Relaxed structures: Ni

Hydrostatic pressure was applied to Ni. The atoms and the lattice relaxed at each pressure.

Ni (Fm-3m), at 3 GPa, spin-polarized, relaxed in PBEsol (Quantum ESPRESSO):
{"group": "Fm-3m", "cell": {"a": 3.447}, "sites": [["Ni", "4a", 0, 0, 0]]}

Ni (Fm-3m), at 3 GPa, spin-polarized, relaxed in PBE (VASP):
{"group": "Fm-3m", "cell": {"a": 3.499}, "sites": [["Ni", "4a", 0, 0, 0]]}

Ni (Fm-3m), at 3 GPa, spin-polarized, relaxed in r2SCAN (VASP):
{"group": "Fm-3m", "cell": {"a": 3.464}, "sites": [["Ni", "4a", 0, 0, 0]]}

Ni (Fm-3m), at 6 GPa, spin-polarized, relaxed in PBEsol (Quantum ESPRESSO):
{"group": "Fm-3m", "cell": {"a": 3.433}, "sites": [["Ni", "4a", 0, 0, 0]]}

Ni (Fm-3m), at 6 GPa, spin-polarized, relaxed in PBE (VASP):
{"group": "Fm-3m", "cell": {"a": 3.483}, "sites": [["Ni", "4a", 0, 0, 0]]}

Ni (Fm-3m), at 6 GPa, spin-polarized, relaxed in r2SCAN (VASP):
{"group": "Fm-3m", "cell": {"a": 3.45}, "sites": [["Ni", "4a", 0, 0, 0]]}

Ni (Fm-3m), at 12 GPa, spin-polarized, relaxed in PBEsol (Quantum ESPRESSO):
{"group": "Fm-3m", "cell": {"a": 3.409}, "sites": [["Ni", "4a", 0, 0, 0]]}

Ni (Fm-3m), at 12 GPa, spin-polarized, relaxed in PBE (VASP):
{"group": "Fm-3m", "cell": {"a": 3.454}, "sites": [["Ni", "4a", 0, 0, 0]]}

Ni (Fm-3m), at 12 GPa, spin-polarized, relaxed in r2SCAN (VASP):
{"group": "Fm-3m", "cell": {"a": 3.422}, "sites": [["Ni", "4a", 0, 0, 0]]}
